Relaxed structures: WMo3S8

Biaxial strain was applied to WMo3S8 in the (010) plane. Positive strain is tensile. Indices refer to the conventional cell of the ordered crystal (Pmm2). On the hexagonal axes of the simpler crystal in which Mo and W aren't told apart, (010) is of the type {0001}. The atoms and the rest of the lattice relaxed, so that the only stress is the imposed one.

WMo3S8 (Pmm2), -1% biaxial strain in the (010) plane, relaxed in r2SCAN+D3(BJ) (VASP):
{"group": "Pmm2", "cell": {"a": 3.138, "b": 12.384, "c": 5.434}, "sites": [["Mo", "1b", 0, 0.5, 0.8333], ["Mo", "1c", 0.5, 0, 0.6677], ["Mo", "1d", 0.5, 0.5, 0.3333], ["S", "2g", 0, 0.1267, 0.8337], ["S", "2g", 0, 0.3737, 0.1666], ["S", "2h", 0.5, 0.1265, 0.3331], ["S", "2h", 0.5, 0.3737, 0.6666], ["W", "1a", 0, 0, 0.1657]]}

WMo3S8 (Pmm2), -1% biaxial strain in the (010) plane, relaxed in rev-vdW-DF2 (Quantum ESPRESSO):
{"group": "Pmm2", "cell": {"a": 3.139, "b": 12.426, "c": 5.438}, "sites": [["Mo", "1b", 0, 0.5, 0.8333], ["Mo", "1c", 0.5, 0, 0.6675], ["Mo", "1d", 0.5, 0.5, 0.3333], ["S", "2g", 0, 0.1276, 0.8335], ["S", "2g", 0, 0.3728, 0.1666], ["S", "2h", 0.5, 0.1275, 0.3333], ["S", "2h", 0.5, 0.3728, 0.6667], ["W", "1a", 0, 0, 0.1657]]}

WMo3S8 (Pmm2), +1% biaxial strain in the (010) plane, relaxed in r2SCAN+D3(BJ) (VASP):
{"group": "Pmm2", "cell": {"a": 3.201, "b": 12.295, "c": 5.544}, "sites": [["Mo", "1b", 0, 0.5, 0.8333], ["Mo", "1c", 0.5, 0, 0.6679], ["Mo", "1d", 0.5, 0.5, 0.3333], ["S", "2g", 0, 0.1259, 0.834], ["S", "2g", 0, 0.3745, 0.1666], ["S", "2h", 0.5, 0.1257, 0.3328], ["S", "2h", 0.5, 0.3744, 0.6666], ["W", "1a", 0, 0, 0.1655]]}

WMo3S8 (Pmm2), +1% biaxial strain in the (010) plane, relaxed in rev-vdW-DF2 (Quantum ESPRESSO):
{"group": "Pmm2", "cell": {"a": 3.202, "b": 12.323, "c": 5.548}, "sites": [["Mo", "1b", 0, 0.5, 0.8333], ["Mo", "1c", 0.5, 0, 0.6678], ["Mo", "1d", 0.5, 0.5, 0.3333], ["S", "2g", 0, 0.1269, 0.8338], ["S", "2g", 0, 0.3734, 0.1666], ["S", "2h", 0.5, 0.1268, 0.333], ["S", "2h", 0.5, 0.3734, 0.6666], ["W", "1a", 0, 0, 0.1656]]}

WMo3S8 (Pmm2), +2% biaxial strain in the (010) plane, relaxed in r2SCAN+D3(BJ) (VASP):
{"group": "Pmm2", "cell": {"a": 3.233, "b": 12.248, "c": 5.598}, "sites": [["Mo", "1b", 0, 0.5, 0.8332], ["Mo", "1c", 0.5, 0, 0.668], ["Mo", "1d", 0.5, 0.5, 0.3333], ["S", "2g", 0, 0.1256, 0.8343], ["S", "2g", 0, 0.3748, 0.1666], ["S", "2h", 0.5, 0.1253, 0.3326], ["S", "2h", 0.5, 0.3748, 0.6666], ["W", "1a", 0, 0, 0.1654]]}

WMo3S8 (Pmm2), +2% biaxial strain in the (010) plane, relaxed in rev-vdW-DF2 (Quantum ESPRESSO):
{"group": "Pmm2", "cell": {"a": 3.234, "b": 12.276, "c": 5.603}, "sites": [["Mo", "1b", 0, 0.5, 0.8332], ["Mo", "1c", 0.5, 0, 0.6679], ["Mo", "1d", 0.5, 0.5, 0.3332], ["S", "2g", 0, 0.1266, 0.8341], ["S", "2g", 0, 0.3738, 0.1665], ["S", "2h", 0.5, 0.1264, 0.3329], ["S", "2h", 0.5, 0.3738, 0.6665], ["W", "1a", 0, 0, 0.1656]]}

WMo3S8 (Pmm2), +2% biaxial strain in the (010) plane, other dimensions held, relaxed in r2SCAN+D3(BJ) (VASP):
{"group": "Pmm2", "cell": {"a": 3.233, "b": 12.344, "c": 5.598}, "sites": [["Mo", "1b", 0, 0.5, 0.8332], ["Mo", "1c", 0.5, 0, 0.6681], ["Mo", "1d", 0.5, 0.5, 0.3332], ["S", "2g", 0, 0.1247, 0.8343], ["S", "2g", 0, 0.3757, 0.1665], ["S", "2h", 0.5, 0.1244, 0.3327], ["S", "2h", 0.5, 0.3757, 0.6665], ["W", "1a", 0, 0, 0.1655]]}

WMo3S8 (Pmm2), +2% biaxial strain in the (010) plane, other dimensions held, relaxed in rev-vdW-DF2 (Quantum ESPRESSO):
{"group": "Pmm2", "cell": {"a": 3.234, "b": 12.377, "c": 5.603}, "sites": [["Mo", "1b", 0, 0.5, 0.8332], ["Mo", "1c", 0.5, 0, 0.6679], ["Mo", "1d", 0.5, 0.5, 0.3332], ["S", "2g", 0, 0.1256, 0.8341], ["S", "2g", 0, 0.3747, 0.1665], ["S", "2h", 0.5, 0.1254, 0.3329], ["S", "2h", 0.5, 0.3747, 0.6665], ["W", "1a", 0, 0, 0.1656]]}
